Relaxed structures: CdSiCl6

Sheets with different numbers of (0001) layers were taken from layered CdSiCl6, stacked as in the bulk. Indices refer to the conventional cell of the ordered crystal (R3). Each sheet stands free in vacuum, and its atoms and in-plane lattice relaxed.

A sheet of CdSiCl6 (R3), 1 layer, relaxed in rev-vdW-DF2 (Quantum ESPRESSO):
8
Lattice="6.3181 0 0 -3.1591 5.4717 0 0 0 15.6495" pbc="T T F"
Cl 0.898 2.077 6.507
Cl -1.809 3.656 6.507
Cl 0.912 5.211 6.507
Cd 3.159 1.824 7.835
Si 0 3.648 7.835
Cl -0.898 2.077 9.163
Cl 1.809 3.656 9.163
Cl -0.912 5.211 9.163

A sheet of CdSiCl6 (R3), 2 layers, relaxed in rev-vdW-DF2 (Quantum ESPRESSO):
16
Lattice="6.3102 0 0 -3.1551 5.4648 0 0 0 21.2635" pbc="T T F"
Cl 0.927 2.087 6.461
Cl -1.811 3.619 6.461
Cl 0.884 5.224 6.461
Si 0 3.643 7.776
Cd 3.155 1.822 7.856
Cl -0.859 2.05 9.115
Cl 1.809 3.696 9.115
Cl -0.951 5.184 9.115
Cl 4.056 0.254 12.159
Cl 1.347 1.825 12.159
Cl 4.062 3.386 12.159
Cd 0 0 13.489
Si 3.155 1.822 13.492
Cl 2.264 0.246 14.817
Cl 4.965 1.838 14.817
Cl 2.236 3.381 14.817
